Relaxed structures: InGaAs2

The Ga and In atoms of InGaAs2 were arranged in different patterns on the sites that they share. All patterns used one cell of 12 atoms with 6 of these sites, and the atoms and the lattice relaxed.

InGaAs2 (Cm), Cm order with 56% unlike pairs, relaxed in PBEsol (VASP):
{"group": "Cm", "cell": {"a": 13.779, "b": 4.148, "c": 11.781, "beta": 115.28}, "sites": [["As", "2a", 0.1685, 0.5, 0.8178], ["As", "2a", 0.1721, 0.5, 0.3328], ["As", "2a", 0.3316, 0, 0.1797], ["As", "2a", 0.3428, 0, 0.676], ["As", "2a", 0.4917, 0.5, 0.9884], ["As", "2a", 0.4931, 0.5, 0.5036], ["Ga", "2a", 0.3345, 0.5, 0.787], ["Ga", "2a", 0.3346, 0.5, 0.298], ["Ga", "2a", 0.4985, 0, 0.624], ["In", "2a", 0.1679, 0, 0.9542], ["In", "2a", 0.1681, 0, 0.4643], ["In", "2a", 0.4966, 0, 0.1241]]}

InGaAs2 (Cm), Cm order with 39% unlike pairs, relaxed in PBEsol (VASP):
{"group": "Cm", "cell": {"a": 13.756, "b": 4.15, "c": 11.795, "beta": 115.18}, "sites": [["As", "2a", 0.0069, 0, 0.5121], ["As", "2a", 0.1623, 0.5, 0.3489], ["As", "2a", 0.1681, 0.5, 0.8159], ["As", "2a", 0.3266, 0, 0.1665], ["As", "2a", 0.3366, 0, 0.6642], ["As", "2a", 0.4897, 0.5, 0.9851], ["Ga", "2a", 0.0004, 0.5, 0.6242], ["Ga", "2a", 0.1673, 0, 0.468], ["Ga", "2a", 0.3321, 0.5, 0.7803], ["In", "2a", 0.1636, 0, 0.9473], ["In", "2a", 0.3322, 0.5, 0.3016], ["In", "2a", 0.4979, 0, 0.1246]]}
